Relaxed structures: Sr2Mg3O5

In Sr2Mg3O5, a fraction x of the Sr atoms was replaced by Ba. Every composition used one cell of 10 atoms with 2 of these sites, and the atoms and the lattice relaxed.

BaSrMg3O5 (Imm2), relaxed in PBEsol:
{"group": "Imm2", "cell": {"a": 3.48, "b": 4.148, "c": 18.684}, "sites": [["Ba", "2a", 0, 0, 0.6092], ["Mg", "2a", 0, 0, 0.2177], ["Mg", "2a", 0, 0, 0.7854], ["Mg", "2a", 0, 0, 0.9981], ["O", "2a", 0, 0, 0.1068], ["O", "2a", 0, 0, 0.8921], ["O", "2b", 0, 0.5, 0.2288], ["O", "2b", 0, 0.5, 0.775], ["O", "2b", 0, 0.5, 0.9957], ["Sr", "2a", 0, 0, 0.3913]]}

Ba2Mg3O5 (Immm), relaxed in PBEsol:
{"group": "Immm", "cell": {"a": 3.615, "b": 4.16, "c": 18.728}, "sites": [["Ba", "4i", 0, 0, 0.3891], ["Mg", "2a", 0, 0, 0], ["Mg", "4i", 0, 0, 0.2164], ["O", "2d", 0, 0.5, 0], ["O", "4i", 0, 0, 0.1077], ["O", "4j", 0, 0.5, 0.2327]]}
